Computed properties of LuGe3 (Cmcm)

This crystal was modelled from ScGe3 (Cmcm) by replacing Sc by Ti, then replacing Ti by Lu.

Method
r2SCAN: meta-GGA DFT (our DFT code), gave the structure
PBEsol: plane-wave DFT (our DFT code), relaxed for itself
PET-MAD-S 1.6: machine-learned potential, relaxed for itself
GAM: plane-wave DFT (VASP), relaxed for itself

Computing times, on virtual CPUs of a shared AMD EPYC server
Method | k-points | One run
r2SCAN (our DFT code) | 9×9×9 | 2.2 min on 1 CPU
r2SCAN (GPAW) | 9×9×9 | not given
PBEsol (our DFT code) | 9×9×9 | 66 s on 1 CPU
GAM (VASP) | 9×9×9 | not given
r2SCAN+SOC (our DFT code) | 9×9×9 | 77 s on 6 CPUs
HSE06 (our DFT code) | 9×9×9 | 77 s on 16 CPUs
PET-MAD-S 1.6 | n/a | under 1 s on 1 CPU
One run is the wall time to compute the 8-atom cell from scratch, at fixed geometry with those k-points, plus any analysis of its bands, orbitals and charges, which differs between methods.

GAM is a nonseparable gradient functional of the Minnesota family, made for molecules, including those with transition metals. The density of states is a broadened average over interpolated bands, and can be 20% or more from the value at the Fermi level itself.

Properties
Property | r2SCAN | PBEsol | PET-MAD-S 1.6 | GAM
Formation energy (eV/atom) | −0.408 | −0.474 | −0.405 | −0.193
Volume per atom (Å³) | 19.60 | 19.04 | 19.57 | 20.25
Bulk modulus (GPa) | 84 | 85 | 79 | n/a
Density of states at E_F (states/eV per atom) | 0.29 | 0.32 | n/a | 0.37
Shear modulus (GPa) | 62 | 60 | 55 | n/a
Debye temperature from elasticity (K) | 332 | 325 | 314 | n/a
Highest phonon at Γ (cm⁻¹) | n/a | 242 | 236 | n/a

It has no band gap in r2SCAN, and the states at the Fermi level are mainly Ge p and Lu d. It has none in HSE06 either.

Stability
At 0 K, PBEsol finds no imaginary vibration at the zone centre.

Structure
{"space_group": "Cmcm (No. 63)", "abc_angstrom": [3.958, 20.513, 3.862], "angles": [90, 90, 90], "sites": [["Lu", "4c", 0, 0.0826, 0.75], ["Ge", "4c", 0, 0.5399, 0.25], ["Ge", "4c", 0, 0.3114, 0.25], ["Ge", "4c", 0, 0.1904, 0.25]]}